Relaxed structures: Pb2TeS

Biaxial strain was applied to Pb2TeS in the (0001) plane. Positive strain is tensile. Indices refer to the conventional cell of the ordered crystal (R-3m). On the cubic axes of the simpler crystal in which S and Te aren't told apart, (0001) is of the type {111}. The atoms and the rest of the lattice relaxed, so that the only stress is the imposed one.

Pb2TeS (R-3m), relaxed in PBE (Quantum ESPRESSO):
{"group": "R-3m", "cell": {"a": 4.438, "c": 21.759}, "sites": [["Pb", "6c", 0, 0, 0.2585], ["S", "3a", 0, 0, 0], ["Te", "3b", 0, 0, 0.5]]}

Pb2TeS (R-3m), -1.5% biaxial strain in the (0001) plane, relaxed in PBE (Quantum ESPRESSO):
{"group": "R-3m", "cell": {"a": 4.371, "c": 22.09}, "sites": [["Pb", "6c", 0, 0, 0.2583], ["S", "3a", 0, 0, 0], ["Te", "3b", 0, 0, 0.5]]}

Pb2TeS (R-3m), -1.5% biaxial strain in the (0001) plane, relaxed in r2SCAN (VASP):
{"group": "R-3m", "cell": {"a": 4.356, "c": 21.959}, "sites": [["Pb", "6c", 0, 0, 0.2583], ["S", "3a", 0, 0, 0], ["Te", "3b", 0, 0, 0.5]]}

Pb2TeS (R-3m), +1.5% biaxial strain in the (0001) plane, relaxed in PBE (Quantum ESPRESSO):
{"group": "R-3m", "cell": {"a": 4.505, "c": 21.424}, "sites": [["Pb", "6c", 0, 0, 0.2586], ["S", "3a", 0, 0, 0], ["Te", "3b", 0, 0, 0.5]]}

Pb2TeS (R-3m), +1.5% biaxial strain in the (0001) plane, relaxed in r2SCAN (VASP):
{"group": "R-3m", "cell": {"a": 4.489, "c": 21.278}, "sites": [["Pb", "6c", 0, 0, 0.2587], ["S", "3a", 0, 0, 0], ["Te", "3b", 0, 0, 0.5]]}

Pb2TeS (R-3m), +3% biaxial strain in the (0001) plane, relaxed in PBE (Quantum ESPRESSO):
{"group": "R-3m", "cell": {"a": 4.571, "c": 21.089}, "sites": [["Pb", "6c", 0, 0, 0.2588], ["S", "3a", 0, 0, 0], ["Te", "3b", 0, 0, 0.5]]}

Pb2TeS (R-3m), +3% biaxial strain in the (0001) plane, relaxed in PBEsol (VASP):
{"group": "R-3m", "cell": {"a": 4.49, "c": 20.587}, "sites": [["Pb", "6c", 0, 0, 0.2595], ["S", "3a", 0, 0, 0], ["Te", "3b", 0, 0, 0.5]]}

Pb2TeS (R-3m), +3% biaxial strain in the (0001) plane, relaxed in r2SCAN (VASP):
{"group": "R-3m", "cell": {"a": 4.555, "c": 20.933}, "sites": [["Pb", "6c", 0, 0, 0.2589], ["S", "3a", 0, 0, 0], ["Te", "3b", 0, 0, 0.5]]}

Pb2TeS (R-3m), +3% biaxial strain in the (0001) plane, other dimensions held, relaxed in PBE (Quantum ESPRESSO):
{"group": "R-3m", "cell": {"a": 4.571, "c": 21.756}, "sites": [["Pb", "6c", 0, 0, 0.2584], ["S", "3a", 0, 0, 0], ["Te", "3b", 0, 0, 0.5]]}

Pb2TeS (R-3m), +3% biaxial strain in the (0001) plane, other dimensions held, relaxed in r2SCAN (VASP):
{"group": "R-3m", "cell": {"a": 4.555, "c": 21.619}, "sites": [["Pb", "6c", 0, 0, 0.2585], ["S", "3a", 0, 0, 0], ["Te", "3b", 0, 0, 0.5]]}
